Relaxed structures: KCuNb2O6

One point defect at a time was put into KCuNb2O6: K vacancy; Cu vacancy; O vacancy (3-fold site). The perfect cell has 40 atoms. Its lattice was held, and the atoms relaxed.

KCuNb2O6 (R32), relaxed in PBE (Quantum ESPRESSO):
{"group": "R32", "cell": {"a": 5.455, "c": 14.14}, "sites": [["Cu", "3b", 0, 0, 0.5], ["K", "3a", 0, 0, 0], ["Nb", "6c", 0, 0, 0.2493], ["O", "9d", 0, 0.5312, 0], ["O", "9e", 0, 0.3941, 0.5]]}

A neutral K vacancy in KCuNb2O6 (R32), 40-atom cell, spin-polarized, relaxed in PBE (Quantum ESPRESSO):
{"group": "R32", "cell": {"a": 10.909, "c": 14.14}, "sites": [["Cu", "3a", 0, 0, 0], ["Cu", "9d", 0, 0.4923, 0], ["K", "9e", 0, 0.4981, 0.5], ["Nb", "6c", 0, 0, 0.2376], ["Nb", "18f", 0.0147, 0.5102, 0.2538], ["O", "9d", 0, 0.3045, 0], ["O", "9d", 0, 0.8023, 0], ["O", "9e", 0, 0.2263, 0.5], ["O", "9e", 0, 0.7294, 0.5], ["O", "18f", 0.0259, 0.858, 0.6678], ["O", "18f", 0.0669, 0.168, 0.1664]]}

A neutral Cu vacancy in KCuNb2O6 (R32), 40-atom cell, spin-polarized, relaxed in PBE (Quantum ESPRESSO):
{"group": "R32", "cell": {"a": 10.909, "c": 14.14}, "sites": [["Cu", "9d", 0, 0.4982, 0], ["K", "3b", 0, 0, 0.5], ["K", "9e", 0, 0.5013, 0.5], ["Nb", "6c", 0, 0, 0.2587], ["Nb", "18f", 0.0074, 0.5037, 0.7526], ["O", "9d", 0, 0.306, 0], ["O", "9d", 0, 0.7753, 0], ["O", "9e", 0, 0.2318, 0.5], ["O", "9e", 0, 0.7373, 0.5], ["O", "18f", 0.0207, 0.8614, 0.67], ["O", "18f", 0.0662, 0.1653, 0.161]]}

A neutral O vacancy (3-fold site) in KCuNb2O6 (R32), 40-atom cell, spin-polarized, relaxed in PBE (Quantum ESPRESSO):
39
Lattice="-5.4546 -3.1492 4.7132 -5.4546 3.1492 -4.7132 0 -6.2984 -4.7132" pbc="T T T"
O -6.475 -5.005 -5.968
Cu -5.468 -3.113 -6
O -3.217 -3.202 -5.938
O -6.533 -1.334 -5.722
Nb -5.43 -6.214 -4.73
Nb -2.696 -1.728 -4.713
Nb -8.147 -1.482 -4.632
O -1.517 -6.919 -3.637
O -4.272 -2.288 -3.58
K -5.44 0.029 -3.604
O -10.806 -4.724 -3.535
K -8.175 -4.724 -3.535
O -5.379 -4.724 -3.535
K -2.701 -4.724 -3.535
O -8.058 0.057 -3.516
O -4.206 2.248 -3.524
O -1.517 -2.529 -3.433
O -7.028 -2.31 -2.968
Nb -2.696 -7.72 -2.357
Nb -10.802 -3.155 -2.299
Nb -5.43 -3.234 -2.339
O -6.533 -8.113 -1.348
O -9.298 -3.653 -1.201
Cu -7.349 -1.575 -1.178
Cu -3.535 -1.575 -1.178
O -0.324 -1.575 -1.178
O -3.808 0.325 -1.208
O -9.298 0.504 -1.156
Cu -5.468 -6.335 -1.07
O -3.217 -6.246 -1.132
O -6.475 -4.443 -1.101
O -3.808 -3.474 -1.148
Nb -10.802 0.005 -0.057
O -7.028 -0.84 0.612
O -4.206 -5.397 1.167
O -8.058 -3.206 1.159
K -5.44 -3.178 1.247
O -4.272 -0.861 1.223
Nb -8.147 -1.667 2.275
